Relaxed structures: Lu2Pd2In

The outermost plane of Lu on both faces of a (100) film of Lu2Pd2In was replaced by Sc, La or Hf. The film has 10 atoms in its cell. They relaxed, at the in-plane lattice that an earlier step gave it.

A (100) film of Lu2Pd2In, about 8 Å thick (on the ordered crystal's own axes), relaxed in PBEsol (GPAW):
10
Lattice="7.5429 0 0 0 3.5737 0 0 0 19.4024" pbc="T T F"
Lu 6.371 1.787 6.66
Pd 1.035 0 6.857
In 3.719 0 7.856
Pd 6.481 0 8.723
Lu 1.252 1.787 9.049
Lu 5.023 1.787 10.354
Pd 2.71 0 10.68
In 7.49 0 11.546
Pd 4.806 0 12.545
Lu 2.599 1.787 12.743

A (100) film of Lu2Pd2In, about 8 Å thick (on the ordered crystal's own axes), with Sc for the outermost Lu, relaxed in PBEsol (GPAW):
10
Lattice="7.5429 0 0 0 3.5737 0 0 0 19.0642" pbc="T T F"
Pd 0.982 0 6.711
Sc 6.341 1.787 6.699
In 3.75 0 7.66
Pd 6.512 0 8.597
Lu 1.272 1.787 8.88
Lu 5.044 1.787 10.184
Pd 2.74 0 10.468
In 7.522 0 11.404
Pd 4.754 0 12.354
Sc 2.57 1.787 12.365

A (100) film of Lu2Pd2In, about 8 Å thick (on the ordered crystal's own axes), with La for the outermost Lu, relaxed in PBEsol (GPAW):
10
Lattice="7.5429 0 0 0 3.5737 0 0 0 19.0642" pbc="T T F"
La 6.311 1.787 6.232
Pd 1.108 0 6.732
In 3.715 0 7.701
Pd 6.502 0 8.51
Lu 1.221 1.787 8.928
Lu 4.992 1.787 10.136
Pd 2.73 0 10.554
In 7.487 0 11.363
Pd 4.88 0 12.332
La 2.54 1.787 12.832

A (100) film of Lu2Pd2In, about 8 Å thick (on the ordered crystal's own axes), with Hf for the outermost Lu, relaxed in PBEsol (GPAW):
10
Lattice="7.5429 0 0 0 3.5737 0 0 0 19.0642" pbc="T T F"
Pd 0.809 0 6.577
Hf 6.266 1.787 6.801
In 3.801 0 7.547
Pd 6.616 0 8.717
Lu 1.365 1.787 8.807
Pd 2.844 0 10.347
Lu 5.136 1.787 10.257
In 0.03 0 11.517
Hf 2.495 1.787 12.263
Pd 4.58 0 12.487
